La4Pt4MgCd (C2/m)

This crystal was modelled from La2Ni2Zn (Immm) by replacing Ni by Pt, then replacing Zn by Mg, then replacing 50% of the Mg by Cd in an ordered pattern.

r2SCAN: meta-GGA DFT, gave the structure
HSE06: hybrid DFT, relaxed for itself
PBEsol: plane-wave DFT, relaxed for itself

Computing times, on virtual CPUs of a shared AMD EPYC server
Method | k-points | One run
r2SCAN | 6×6×5 | 89 s on 1 CPU
PBEsol | 6×6×5 | 66 s on 1 CPU
r2SCAN+SOC | 6×6×5 | 2.1 min on 6 CPUs
HSE06 | 6×6×5 | 73 s on 8 CPUs
One run is the wall time to compute the 10-atom cell from scratch, at fixed geometry with those k-points, plus any analysis of its bands, orbitals and charges, which differs between methods.

HSE06 tends to make a metal's bands too wide and its moments too large, so a GGA is often nearer to measurement. The density of states is a broadened average over interpolated bands, and can be 20% or more from the value at the Fermi level itself.

Property | r2SCAN | HSE06 | PBEsol
Formation energy (eV/atom) | −0.998 | −1.044 | −0.889
Volume per atom (Å³) | 24.00 | 23.96 | 23.13
Bulk modulus (GPa) | n/a | n/a | 92
Density of states within 0.4 eV of E_F (states/eV per atom) | 0.66 | 0.50 | 0.67
Shear modulus (GPa) | n/a | n/a | 30
Debye temperature from elasticity (K) | n/a | n/a | 198

It has no band gap in r2SCAN. It has none in HSE06 either.

At 0 K, r2SCAN finds no imaginary vibration at the zone centre, though the machine-learned potential PET-MAD-S 1.6 finds a vibration that is very soft or unstable. Its r2SCAN energy of mixing from La2Pt2Mg and La2Pt2Cd in the Immm structure is −4 meV/atom.

The crystal is monoclinic (C2/m). Its primitive cell in extended XYZ format, in Å:
10
Lattice="-2.3446 2.9788 4.2968 2.3446 -2.9788 4.2968 4.6878 5.9563 0" pbc="T T T"
Pt 2.26 -1.415 4.297
Pt 2.427 4.556 4.297
Pt 2.429 1.415 4.297
Pt 2.26 7.357 4.297
Cd 0 2.978 4.297
Mg 4.688 2.978 4.297
La 0.018 0.016 2.587
La 2.326 2.962 6.884
La 0.018 0.016 6.007
La 2.326 2.962 1.71